Computed properties of HfTaNbN3 (P3m1)

This crystal was modelled from TiTaNbN3 (P3m1; itself made from NbN by substitution) by replacing Ti by Hf.

VASP relaxed the cell in PBEsol, with PBE PAW potentials (N, Nb_sv, Hf_pv, Ta_pv), a 520 eV cutoff, Gaussian smearing of 0.1 eV. A copy was also relaxed with the machine-learned potential PET-OMAD-S.

Computing times, on virtual CPUs of a shared server
Method | k-points | One run
PBEsol (VASP) | 14×14×5 | 2.5 min on 1 CPU
PET-OMAD-S | n/a | under 1 s on 1 CPU
One run is the wall time to compute the 6-atom cell from scratch, at fixed geometry with those k-points, plus any analysis of its bands, orbitals and charges, which differs between methods.

A machine-learned potential finds that this structure, once disturbed, distorts and gains at least 33 meV per atom. The density of states is a broadened average over interpolated bands, and can be 20% or more from the value at the Fermi level itself.

Trigonal, P3m1 (No. 156), with a = 3.113 Å, c = 7.689 Å
N 1a (0, 0, 0.996), 1c (2/3, 1/3, 0.671), 1b (1/3, 2/3, 0.333)
Hf 1c (2/3, 1/3, 0.167)
Nb 1a (0, 0, 0.500)
Ta 1b (1/3, 2/3, 0.832)

Method | Formation energy (eV/atom) | Volume per atom (Å³) | Bulk modulus (GPa) | Density of states at E_F (states/eV per atom)
PBEsol | −1.435 | 10.75 | n/a | 0.39
PET-OMAD-S | −1.405 | 10.74 | 296 | n/a

It has no band gap in PBEsol, and the states at the Fermi level are mainly Nb d and Ta d.

At 0 K, PET-OMAD-S finds it unstable, with imaginary vibration in a supercell of 24 atoms (down to 230i cm⁻¹).